Relaxed structures: W2Mo2SSe7

One point defect at a time was put into W2Mo2SSe7: S-on-Se antisite (site 2 of 7); Mo vacancy (next to 3 S and 3 Se); S-on-W antisite (site 2 of 2). The perfect cell has 36 atoms. Its lattice was held, and the atoms relaxed.

A neutral S-on-Se antisite (site 2 of 7) in W2Mo2SSe7 (P3m1), 36-atom cell, relaxed in PBE+D3(BJ) (VASP):
{"group": "P31m", "cell": {"a": 5.652, "c": 25.344}, "sites": [["Mo", "1a", 0, 0, 0.3728], ["Mo", "2b", "1/3", "2/3", 0.3726], ["Mo", "3c", 0, 0.671, 0.1222], ["S", "1a", 0, 0, 0.0611], ["S", "1a", 0, 0, 0.1827], ["S", "2b", "1/3", "2/3", 0.0628], ["Se", "1a", 0, 0, 0.5584], ["Se", "1a", 0, 0, 0.692], ["Se", "2b", "1/3", "2/3", 0.1889], ["Se", "2b", "1/3", "2/3", 0.5584], ["Se", "2b", "1/3", "2/3", 0.692], ["Se", "3c", 0, 0.6664, 0.439], ["Se", "3c", 0, 0.6665, 0.9452], ["Se", "3c", 0, 0.6667, 0.8116], ["Se", "3c", 0, 0.6675, 0.3063], ["W", "1a", 0, 0, 0.8784], ["W", "2b", "1/3", "2/3", 0.8784], ["W", "3c", 0, 0.6667, 0.6252]]}

A neutral Mo vacancy (next to 3 S and 3 Se) in W2Mo2SSe7 (P3m1), 36-atom cell, spin-polarized, relaxed in PBE+D3(BJ) (VASP):
{"group": "P31m", "cell": {"a": 5.652, "c": 25.344}, "sites": [["Mo", "2b", "1/3", "2/3", 0.1144], ["Mo", "3c", 0, 0.3334, 0.3741], ["S", "3c", 0, 0.3406, 0.0598], ["Se", "1a", 0, 0, 0.3074], ["Se", "1a", 0, 0, 0.4403], ["Se", "1a", 0, 0, 0.8127], ["Se", "1a", 0, 0, 0.9462], ["Se", "2b", "1/3", "2/3", 0.3076], ["Se", "2b", "1/3", "2/3", 0.4403], ["Se", "2b", "1/3", "2/3", 0.8126], ["Se", "2b", "1/3", "2/3", 0.9464], ["Se", "3c", 0, 0.3333, 0.5593], ["Se", "3c", 0, 0.3333, 0.6929], ["Se", "3c", 0, 0.3435, 0.1848], ["W", "1a", 0, 0, 0.6261], ["W", "2b", "1/3", "2/3", 0.6261], ["W", "3c", 0, 0.3338, 0.8795]]}
